Relaxed structures: MgZnTe2

Biaxial strain was applied to MgZnTe2 in the (0001) plane. Positive strain is tensile. Indices refer to the conventional cell of the ordered crystal (R3m). On the cubic axes of the simpler crystal in which Mg and Zn aren't told apart, (0001) is of the type {111}. The atoms and the rest of the lattice relaxed, so that the only stress is the imposed one.

MgZnTe2 (R3m), -0.75% biaxial strain in the (0001) plane, relaxed in r2SCAN (VASP):
{"group": "R3m", "cell": {"a": 4.403, "c": 22.006}, "sites": [["Mg", "3a", 0, 0, 0.9995], ["Te", "3a", 0, 0, 0.3797], ["Te", "3a", 0, 0, 0.8723], ["Zn", "3a", 0, 0, 0.5003]]}

MgZnTe2 (R3m), -0.75% biaxial strain in the (0001) plane, relaxed in PBEsol (Quantum ESPRESSO):
{"group": "R3m", "cell": {"a": 4.37, "c": 21.943}, "sites": [["Mg", "3a", 0, 0, 0.9991], ["Te", "3a", 0, 0, 0.3804], ["Te", "3a", 0, 0, 0.872], ["Zn", "3a", 0, 0, 0.5003]]}

MgZnTe2 (R3m), +0.75% biaxial strain in the (0001) plane, relaxed in r2SCAN (VASP):
{"group": "R3m", "cell": {"a": 4.469, "c": 21.794}, "sites": [["Mg", "3a", 0, 0, 0.0004], ["Te", "3a", 0, 0, 0.3789], ["Te", "3a", 0, 0, 0.8718], ["Zn", "3a", 0, 0, 0.5007]]}

MgZnTe2 (R3m), +0.75% biaxial strain in the (0001) plane, relaxed in PBEsol (Quantum ESPRESSO):
{"group": "R3m", "cell": {"a": 4.436, "c": 21.703}, "sites": [["Mg", "3a", 0, 0, 0], ["Te", "3a", 0, 0, 0.3794], ["Te", "3a", 0, 0, 0.8715], ["Zn", "3a", 0, 0, 0.5009]]}

MgZnTe2 (R3m), +1.5% biaxial strain in the (0001) plane, relaxed in r2SCAN (VASP):
{"group": "R3m", "cell": {"a": 4.502, "c": 21.691}, "sites": [["Mg", "3a", 0, 0, 0.0008], ["Te", "3a", 0, 0, 0.3784], ["Te", "3a", 0, 0, 0.8716], ["Zn", "3a", 0, 0, 0.5009]]}

MgZnTe2 (R3m), +1.5% biaxial strain in the (0001) plane, relaxed in PBEsol (Quantum ESPRESSO):
{"group": "R3m", "cell": {"a": 4.469, "c": 21.585}, "sites": [["Mg", "3a", 0, 0, 0.0005], ["Te", "3a", 0, 0, 0.379], ["Te", "3a", 0, 0, 0.8712], ["Zn", "3a", 0, 0, 0.5012]]}

MgZnTe2 (R3m), +1.5% biaxial strain in the (0001) plane, other dimensions held, relaxed in r2SCAN (VASP):
{"group": "R3m", "cell": {"a": 4.502, "c": 21.898}, "sites": [["Mg", "3a", 0, 0, 0.0006], ["Te", "3a", 0, 0, 0.3788], ["Te", "3a", 0, 0, 0.8718], ["Zn", "3a", 0, 0, 0.5007]]}

MgZnTe2 (R3m), +1.5% biaxial strain in the (0001) plane, other dimensions held, relaxed in PBEsol (Quantum ESPRESSO):
{"group": "R3m", "cell": {"a": 4.469, "c": 21.823}, "sites": [["Mg", "3a", 0, 0, 0.0002], ["Te", "3a", 0, 0, 0.3794], ["Te", "3a", 0, 0, 0.8714], ["Zn", "3a", 0, 0, 0.5008]]}
